Monoclinic HfTiNi2Si4 from first principles

The starting structure is that of NiSi (Pnma), with 1/4 of the Ni replaced by Hf and 1/4 of the Ni replaced by Ti in one ordered arrangement.

We optimised the atoms and lattice with plane-wave PBE in VASP, keeping the symmetry. For comparison we relaxed it with the machine-learned potential MACE-MPA-0.

Computing times, on virtual CPUs of a shared server
Method | k-points | One run
PBE (VASP) | 6×13×6 | 3.5 min on 4 CPUs
MACE-MPA-0 | n/a | under 1 s on 1 CPU
One run is the wall time to compute the 8-atom cell from scratch, at fixed geometry with those k-points, plus any analysis of its bands, orbitals and charges, which differs between methods.

The density of states is a broadened average over interpolated bands, and can be 20% or more from the value at the Fermi level itself. The properties listed below are for a state with no moment on Ni. The k-mesh alone can make changes of about 3% in the density of states, so its trend here is hardly resolved.

The crystal is monoclinic (Pm). Its primitive cell in POSCAR format:
HfTiNi2Si4
1.0
5.9188 0 -0.0025
0 2.9196 0
-0.0282 0 6.6656
Si Ti Ni Hf
4 1 2 1
Direct
0.8219 0.5 0.5881
0.1661 0 0.4912
0.3187 0.5 0.9173
0.6841 0 0.0032
0.9987 0.5 0.1916
0.5031 0 0.6843
0.011 0 0.817
0.4965 0.5 0.3072

Property | PBE | MACE-MPA-0
Formation energy (eV/atom) | −0.422 | −0.424
Volume per atom (Å³) | 14.40 | 14.22
Bulk modulus (GPa) | n/a | 139
Density of states at E_F (states/eV per atom) | 0.57 | n/a

It has no band gap in PBE.

At 0 K, MACE-MPA-0 finds no imaginary vibration in a supercell of 16 atoms.